Relaxed structures: InGaB2As4

In InGaB2As4, one Ga atom in 4 was replaced by Si or Ge. All runs used one cell of 32 atoms, in which the atoms and the lattice relaxed.

InGaB2As4 (P1), relaxed in r2SCAN (our DFT code):
32
Lattice="-6.1774 -5.5733 -0.0429 -5.0985 1.8579 -6.6443 7.2563 -1.8577 -6.5582" pbc="T T T"
B -4.015 -5.573 -13.11
B -1.257 -3.715 -11.693
As 0.825 0 -11.475
In -4.596 -3.715 -9.946
In 1.582 -1.857 -9.903
As -2.032 -3.716 -9.728
As -2.032 0 -9.728
Ga -7.857 -3.716 -8.258
Ga -1.679 -5.573 -8.215
Ga -1.679 -1.858 -8.215
As 0.65 -5.573 -7.505
As -5.527 -3.716 -7.548
As 0.65 -1.858 -7.505
As -5.527 0 -7.548
B -5.094 -5.573 -6.509
B 1.083 -3.715 -6.466
B -5.094 -1.858 -6.509
As -3.016 -5.573 -6.085
As -9.194 -3.715 -6.128
As -3.016 -1.858 -6.085
As 3.161 -3.715 -6.042
B -2.336 -3.716 -5.092
B -2.336 0 -5.092
B 3.841 -1.858 -5.049
As -0.254 -3.715 -4.874
As -6.431 -1.857 -4.917
As -0.254 0 -4.874
In -5.675 -3.715 -3.345
In 0.503 -1.857 -3.302
As -3.111 -3.716 -3.127
As -3.111 0 -3.127
Ga -2.758 -1.858 -1.614

InGaB2As4 (P1), relaxed in PBEsol (our DFT code):
32
Lattice="-6.1485 -5.5407 -0.0423 -5.0745 1.8474 -6.6229 7.2229 -1.8469 -6.5376" pbc="T T T"
B -3.992 -5.54 -13.065
B -1.253 -3.694 -11.667
As 0.817 0.001 -11.445
In -4.577 -3.692 -9.907
In 1.571 -1.845 -9.865
As -2.016 -3.694 -9.71
As -2.016 0 -9.71
Ga -1.674 -5.541 -8.187
Ga -7.822 -3.694 -8.23
Ga -1.674 -1.847 -8.187
As 0.653 -5.541 -7.467
As -5.496 -3.694 -7.509
As 0.653 -1.847 -7.467
As -5.496 0 -7.51
B -5.066 -5.54 -6.485
B -5.066 -1.847 -6.485
B 1.083 -3.694 -6.442
As -3.004 -5.541 -6.06
As -9.153 -3.694 -6.102
As -3.004 -1.847 -6.06
As 3.144 -3.694 -6.017
B -2.328 -3.694 -5.087
B -2.328 0 -5.087
B 3.821 -1.847 -5.045
As -0.257 -3.693 -4.865
As -6.406 -1.846 -4.907
As -0.257 0.001 -4.865
In -5.652 -3.692 -3.327
In 0.497 -1.846 -3.284
As -3.09 -3.694 -3.13
As -3.09 -0.001 -3.13
Ga -2.748 -1.847 -1.607

InGaB2As4 (P1), relaxed in r2SCAN+SOC (our DFT code):
32
Lattice="-6.1761 -5.5741 -0.0426 -5.0972 1.8582 -6.6416 7.2553 -1.8581 -6.5563" pbc="T T T"
B -4.014 -5.574 -13.105
B -1.256 -3.716 -11.689
As 0.826 0.001 -11.47
In -4.595 -3.715 -9.942
In 1.581 -1.857 -9.9
As -2.032 -3.716 -9.724
As -2.032 0 -9.724
Ga -7.855 -3.716 -8.255
Ga -1.678 -5.574 -8.213
Ga -1.678 -1.858 -8.213
As 0.651 -5.574 -7.503
As -5.526 -3.716 -7.545
As 0.651 -1.858 -7.503
As -5.526 0 -7.545
B -5.093 -5.574 -6.506
B 1.084 -3.716 -6.464
B -5.093 -1.858 -6.506
As -3.015 -5.574 -6.082
As -9.191 -3.716 -6.125
As -3.015 -1.858 -6.082
As 3.161 -3.716 -6.04
B -2.335 -3.716 -5.09
B -2.335 0 -5.09
B 3.841 -1.858 -5.048
As -0.253 -3.716 -4.871
As -6.429 -1.857 -4.914
As -0.253 0.001 -4.872
In -5.674 -3.715 -3.343
In 0.502 -1.857 -3.301
As -3.111 -3.716 -3.125
As -3.111 0 -3.125
Ga -2.758 -1.858 -1.614

InGaB2As4 (P1), relaxed in LDA (CP2K):
32
Lattice="-6.1087 -5.5065 -0.0428 -5.0424 1.8359 -6.575 7.1752 -1.8354 -6.4889" pbc="T T T"
B -3.967 -5.506 -12.97
B -1.246 -3.671 -11.583
As 0.811 0.001 -11.36
In -4.549 -3.67 -9.834
In 1.56 -1.835 -9.792
As -2.004 -3.671 -9.639
As -2.005 0 -9.639
Ga -7.773 -3.671 -8.172
Ga -1.664 -5.506 -8.129
Ga -1.664 -1.835 -8.129
As -5.463 -3.671 -7.454
As -5.463 0 -7.454
As 0.645 -5.507 -7.411
As 0.645 -1.836 -7.411
B -5.034 -5.506 -6.438
B 1.075 -3.671 -6.395
B -5.034 -1.835 -6.438
As -9.094 -3.671 -6.06
As -2.985 -5.506 -6.017
As 3.124 -3.671 -5.974
As -2.985 -1.835 -6.017
B -2.312 -3.671 -5.051
B -2.312 0 -5.051
B 3.797 -1.836 -5.008
As -6.364 -1.835 -4.871
As -0.255 -3.67 -4.828
As -0.255 0.001 -4.828
In -5.615 -3.67 -3.302
In 0.494 -1.835 -3.26
As -3.071 -3.671 -3.107
As -3.071 0 -3.107
Ga -2.731 -1.835 -1.597

Si substituting for Ga in InGaB2As4 (P1), 1 in 4, relaxed in r2SCAN (our DFT code):
32
Lattice="-6.1342 -5.56 -0.0111 -5.0299 1.8555 -6.686 7.2235 -1.8348 -6.6432" pbc="T T T"
B 2.171 0.009 -13.199
B -1.2 -3.699 -11.802
As 0.869 0.011 -11.588
In -4.522 -3.701 -10.003
In 1.61 -1.83 -9.984
As -1.934 -3.718 -9.797
As -1.974 -0.006 -9.813
Si -1.662 -5.541 -8.302
Ga -7.779 -3.699 -8.301
Ga -1.649 -1.842 -8.247
As 0.633 -5.546 -7.589
As -5.445 -3.698 -7.595
As 0.689 -1.84 -7.575
As -5.448 -0.003 -7.596
B -5.02 -5.548 -6.552
B 1.068 -3.685 -6.521
B -5.024 -1.851 -6.548
As -9.104 -3.693 -6.156
As -2.956 -5.553 -6.092
As 3.142 -3.709 -6.085
As -2.965 -1.842 -6.099
B -2.302 -3.686 -5.102
B 3.821 -1.861 -5.093
B -2.292 0.026 -5.15
As -6.345 -1.839 -4.954
As -0.226 -3.693 -4.905
As -0.215 0.007 -4.948
In -5.649 -3.699 -3.363
In 0.494 -1.831 -3.323
As -3.086 -3.688 -3.139
As -3.024 0.026 -3.136
Ga -2.754 -1.85 -1.581

Si substituting for Ga in InGaB2As4 (P1), 1 in 4, relaxed in PBEsol (our DFT code):
32
Lattice="-6.101 -5.5273 -0.0129 -5.0044 1.8442 -6.6618 7.1844 -1.8261 -6.618" pbc="T T T"
B 2.162 0.009 -13.149
B -1.198 -3.681 -11.762
As 0.859 0.008 -11.553
In -4.504 -3.682 -9.961
In 1.6 -1.821 -9.942
As -1.92 -3.692 -9.77
As -1.958 -0.005 -9.795
Si -1.657 -5.512 -8.267
Ga -7.743 -3.679 -8.27
Ga -1.646 -1.827 -8.213
As -5.411 -3.676 -7.556
As -5.413 -0.005 -7.555
As 0.636 -5.514 -7.546
As 0.691 -1.83 -7.536
B -4.988 -5.515 -6.533
B 1.065 -3.666 -6.496
B -4.994 -1.841 -6.523
As -2.94 -5.52 -6.073
As -9.058 -3.672 -6.127
As 3.122 -3.691 -6.054
As -2.953 -1.831 -6.068
B -2.291 -3.666 -5.097
B 3.799 -1.851 -5.091
B -2.284 0.027 -5.138
As -0.228 -3.672 -4.893
As -6.316 -1.829 -4.941
As -0.217 0.005 -4.939
In -5.627 -3.68 -3.344
In 0.485 -1.819 -3.304
As -3.065 -3.67 -3.144
As -2.998 0.019 -3.137
Ga -2.744 -1.844 -1.573

Si substituting for Ga in InGaB2As4 (P1), 1 in 4, relaxed in r2SCAN+SOC (our DFT code):
32
Lattice="-6.134 -5.5614 -0.0112 -5.0298 1.8559 -6.6809 7.2225 -1.8344 -6.6373" pbc="T T T"
B 2.17 0.01 -13.189
B -1.2 -3.699 -11.792
As 0.868 0.012 -11.578
In -4.523 -3.702 -9.995
In 1.608 -1.83 -9.977
As -1.936 -3.717 -9.789
As -1.975 -0.006 -9.804
Si -1.662 -5.54 -8.295
Ga -7.777 -3.7 -8.295
Ga -1.648 -1.842 -8.241
As 0.632 -5.546 -7.582
As -5.443 -3.699 -7.589
As 0.689 -1.84 -7.569
As -5.448 -0.003 -7.59
B -5.019 -5.549 -6.547
B 1.068 -3.685 -6.515
B -5.023 -1.851 -6.544
As -9.102 -3.694 -6.152
As -2.956 -5.554 -6.086
As 3.142 -3.71 -6.08
As -2.965 -1.843 -6.094
B -2.302 -3.687 -5.097
B 3.82 -1.861 -5.088
B -2.292 0.026 -5.145
As -0.226 -3.693 -4.899
As -6.344 -1.84 -4.949
As -0.215 0.007 -4.943
In -5.651 -3.7 -3.36
In 0.493 -1.83 -3.32
As -3.089 -3.689 -3.135
As -3.026 0.027 -3.134
Ga -2.754 -1.849 -1.582

Si substituting for Ga in InGaB2As4 (P1), 1 in 4, relaxed in HSE06 (our DFT code):
32
Lattice="-6.1278 -5.5469 0.0047 -5.0154 1.8599 -6.6826 7.2024 -1.7966 -6.6278" pbc="T T T"
B 2.164 0.053 -13.181
B -1.199 -3.639 -11.796
As 0.863 0.049 -11.57
In -4.505 -3.658 -9.974
In 1.601 -1.782 -9.959
As -1.919 -3.677 -9.795
As -1.971 0.008 -9.803
Si -1.676 -5.473 -8.274
Ga -7.762 -3.674 -8.282
Ga -1.652 -1.817 -8.225
As 0.616 -5.503 -7.554
As -5.427 -3.676 -7.569
As 0.686 -1.815 -7.551
As -5.433 0.007 -7.58
B -5.012 -5.52 -6.523
B 1.06 -3.655 -6.501
B -5.009 -1.835 -6.537
As -2.959 -5.535 -6.052
As -9.088 -3.675 -6.137
As 3.128 -3.674 -6.069
As -2.963 -1.83 -6.075
B -2.305 -3.671 -5.085
B 3.805 -1.837 -5.081
B -2.288 0.042 -5.139
As -6.331 -1.821 -4.95
As -0.233 -3.666 -4.885
As -0.216 0.023 -4.94
In -5.66 -3.67 -3.343
In 0.485 -1.805 -3.309
As -3.094 -3.673 -3.132
As -3.014 0.043 -3.136
Ga -2.752 -1.833 -1.583

Si substituting for Ga in InGaB2As4 (P1), 1 in 4, relaxed in LDA (CP2K):
32
Lattice="-6.064 -5.4976 -0.0082 -4.9704 1.8359 -6.6157 7.1366 -1.8061 -6.5697" pbc="T T T"
B 2.148 0.02 -13.055
B -1.189 -3.648 -11.68
As 0.855 0.021 -11.469
In -4.476 -3.651 -9.886
In 1.586 -1.797 -9.868
As -1.909 -3.661 -9.703
As -1.945 -0.001 -9.723
Si -1.651 -5.469 -8.21
Ga -7.694 -3.656 -8.209
Ga -1.636 -1.812 -8.155
As 0.628 -5.477 -7.485
As -5.379 -3.653 -7.496
As 0.684 -1.814 -7.478
As -5.379 -0.002 -7.499
B -4.958 -5.481 -6.479
B -4.961 -1.828 -6.475
B 1.057 -3.64 -6.447
As -9 -3.651 -6.082
As -2.924 -5.488 -6.022
As 3.101 -3.663 -6.011
As -2.934 -1.82 -6.024
B -2.277 -3.644 -5.058
B 3.774 -1.835 -5.052
B -2.267 0.028 -5.101
As -0.228 -3.645 -4.854
As -6.273 -1.815 -4.905
As -0.215 0.011 -4.901
In -5.593 -3.654 -3.315
In 0.482 -1.802 -3.278
As -3.048 -3.649 -3.117
As -2.983 0.018 -3.116
Ga -2.727 -1.832 -1.564

Ge substituting for Ga in InGaB2As4 (P1), 1 in 4, relaxed in r2SCAN (our DFT code):
32
Lattice="-6.154 -5.5668 -0.0159 -5.0506 1.857 -6.697 7.2488 -1.8447 -6.653" pbc="T T T"
B 2.189 0.006 -13.217
B -1.196 -3.697 -11.847
As 0.868 0.01 -11.603
In -4.535 -3.708 -10.024
In 1.606 -1.842 -10.007
As -1.95 -3.684 -9.876
As -1.989 -0.01 -9.811
Ge -1.685 -5.552 -8.308
Ga -7.8 -3.706 -8.319
Ga -1.641 -1.857 -8.275
As 0.692 -5.558 -7.595
As -5.461 -3.71 -7.608
As 0.696 -1.849 -7.583
As -5.47 0.002 -7.61
B -5.04 -1.855 -6.566
B -5.048 -5.561 -6.539
B 1.086 -3.697 -6.529
As -9.13 -3.704 -6.175
As 3.164 -3.699 -6.106
As -2.976 -1.862 -6.128
As -3.007 -5.563 -6.019
B -2.305 0.002 -5.171
B -2.318 -3.698 -5.094
B 3.831 -1.859 -5.077
As -6.367 -1.845 -4.969
As -0.232 -3.706 -4.916
As -0.235 -0.002 -4.945
In -5.668 -3.708 -3.376
In 0.497 -1.843 -3.33
As -3.059 -0.014 -3.198
As -3.102 -3.693 -3.133
Ga -2.756 -1.843 -1.601

Ge substituting for Ga in InGaB2As4 (P1), 1 in 4, relaxed in PBEsol (our DFT code):
32
Lattice="-6.1177 -5.5294 -0.0189 -5.0235 1.8438 -6.6807 7.2071 -1.8373 -6.6365" pbc="T T T"
B 2.178 0 -13.181
B -1.194 -3.681 -11.823
As 0.859 0.004 -11.584
In -4.516 -3.688 -9.995
In 1.593 -1.836 -9.975
As -1.934 -3.658 -9.859
As -1.97 -0.012 -9.81
Ge -1.68 -5.522 -8.285
Ga -7.764 -3.686 -8.299
Ga -1.64 -1.842 -8.249
As 0.695 -5.524 -7.563
As -5.427 -3.687 -7.58
As 0.697 -1.838 -7.553
As -5.433 -0.001 -7.579
B -5.013 -5.524 -6.532
B 1.082 -3.676 -6.511
B -5.009 -1.845 -6.549
As -9.081 -3.679 -6.152
As 3.142 -3.681 -6.082
As -2.963 -1.848 -6.103
As -2.985 -5.526 -6.014
B -2.295 0.005 -5.167
B -2.304 -3.673 -5.098
B 3.81 -1.851 -5.083
As -6.336 -1.832 -4.966
As -0.233 -3.682 -4.912
As -0.235 -0.004 -4.944
In -5.642 -3.684 -3.362
In 0.49 -1.831 -3.315
As -3.032 -0.023 -3.2
As -3.078 -3.673 -3.145
Ga -2.747 -1.839 -1.591

Ge substituting for Ga in InGaB2As4 (P1), 1 in 4, relaxed in r2SCAN+SOC (our DFT code):
32
Lattice="-6.1532 -5.5652 -0.0156 -5.0497 1.8565 -6.6975 7.2482 -1.8442 -6.654" pbc="T T T"
B 2.189 0.006 -13.219
B -1.195 -3.696 -11.847
As 0.869 0.01 -11.603
In -4.533 -3.706 -10.025
In 1.608 -1.841 -10.008
As -1.95 -3.683 -9.877
As -1.989 -0.01 -9.811
Ge -1.685 -5.551 -8.309
Ga -7.799 -3.705 -8.319
Ga -1.641 -1.857 -8.276
As 0.693 -5.556 -7.596
As -5.46 -3.709 -7.609
As 0.696 -1.849 -7.584
As -5.47 0.002 -7.611
B -5.039 -1.855 -6.567
B -5.046 -5.56 -6.54
B 1.086 -3.696 -6.529
As -9.128 -3.703 -6.176
As 3.163 -3.698 -6.105
As -2.975 -1.861 -6.129
As -3.006 -5.561 -6.019
B -2.304 0.002 -5.172
B -2.318 -3.697 -5.095
B 3.83 -1.857 -5.076
As -6.366 -1.844 -4.969
As -0.232 -3.705 -4.916
As -0.234 -0.002 -4.946
In -5.666 -3.707 -3.376
In 0.496 -1.843 -3.33
As -3.058 -0.015 -3.199
As -3.102 -3.692 -3.134
Ga -2.758 -1.843 -1.6

Ge substituting for Ga in InGaB2As4 (P1), 1 in 4, relaxed in HSE06 (our DFT code):
32
Lattice="-6.1386 -5.5459 -0.0186 -5.0411 1.8501 -6.6916 7.2334 -1.8441 -6.6481" pbc="T T T"
B 2.184 0.002 -13.206
B -1.193 -3.688 -11.845
As 0.864 0.004 -11.594
In -4.521 -3.699 -10.017
In 1.604 -1.842 -9.997
As -1.938 -3.678 -9.878
As -1.986 -0.015 -9.812
Ge -1.685 -5.538 -8.302
Ga -7.782 -3.694 -8.315
Ga -1.637 -1.856 -8.269
As 0.693 -5.541 -7.585
As -5.442 -3.698 -7.6
As 0.702 -1.845 -7.571
As -5.455 0.002 -7.6
B -5.026 -1.849 -6.564
B -5.031 -5.543 -6.536
B 1.085 -3.69 -6.524
As -9.111 -3.69 -6.169
As 3.156 -3.691 -6.097
As -2.97 -1.857 -6.119
As -3.001 -5.545 -6.005
B -2.303 0 -5.175
B -2.314 -3.687 -5.094
B 3.821 -1.856 -5.077
As -6.354 -1.837 -4.97
As -0.233 -3.696 -4.913
As -0.236 -0.005 -4.946
In -5.666 -3.695 -3.372
In 0.493 -1.838 -3.327
As -3.047 -0.01 -3.205
As -3.1 -3.68 -3.141
Ga -2.753 -1.836 -1.602

Ge substituting for Ga in InGaB2As4 (P1), 1 in 4, relaxed in LDA (CP2K):
32
Lattice="-6.0789 -5.499 -0.0164 -4.9896 1.8344 -6.6289 7.1595 -1.8222 -6.5841" pbc="T T T"
B 2.163 0.006 -13.079
B -1.185 -3.657 -11.73
As 0.854 0.009 -11.49
In -4.485 -3.663 -9.915
In 1.584 -1.819 -9.896
As -1.921 -3.637 -9.777
As -1.96 -0.009 -9.729
Ge -1.67 -5.486 -8.225
Ga -7.712 -3.662 -8.233
Ga -1.629 -1.829 -8.185
As 0.681 -5.49 -7.502
As -5.392 -3.664 -7.517
As 0.691 -1.825 -7.492
As -5.4 0 -7.517
B -4.979 -5.492 -6.479
B 1.073 -3.653 -6.46
B -4.975 -1.833 -6.497
As -9.022 -3.659 -6.106
As -2.942 -1.836 -6.056
As -2.965 -5.494 -5.967
As 3.12 -3.659 -6.034
B -2.289 -3.651 -5.058
B -2.278 0.007 -5.127
B 3.785 -1.838 -5.041
As -0.232 -3.658 -4.87
As -6.293 -1.821 -4.924
As -0.231 -0.001 -4.905
In -5.606 -3.663 -3.333
In 0.484 -1.817 -3.288
As -3.011 -0.019 -3.171
As -3.059 -3.651 -3.118
Ga -2.73 -1.827 -1.58
